Relaxed structures: KLaMn2O6

In KLaMn2O6, the spins of the Mn atoms were started parallel, alternating in sign from one plane of Mn to the next, or absent. The atoms, the lattice and the sizes of the moments relaxed in each state.

KLaMn2O6 (P4/mmm), spins alternating (001) planes, relaxed in PBEsol (VASP):
{"group": "P4/mmm", "cell": {"a": 3.789, "c": 7.546}, "sites": [["K", "1b", 0, 0, 0.5], ["La", "1a", 0, 0, 0], ["Mn", "2h", 0.5, 0.5, 0.2619], ["O", "1c", 0.5, 0.5, 0], ["O", "1d", 0.5, 0.5, 0.5], ["O", "4i", 0, 0.5, 0.2305]]}

KLaMn2O6 (P4/mmm), no spin, relaxed in PBEsol (VASP):
{"group": "P4/mmm", "cell": {"a": 3.779, "c": 7.396}, "sites": [["K", "1b", 0, 0, 0.5], ["La", "1a", 0, 0, 0], ["Mn", "2h", 0.5, 0.5, 0.2657], ["O", "1c", 0.5, 0.5, 0], ["O", "1d", 0.5, 0.5, 0.5], ["O", "4i", 0, 0.5, 0.2334]]}
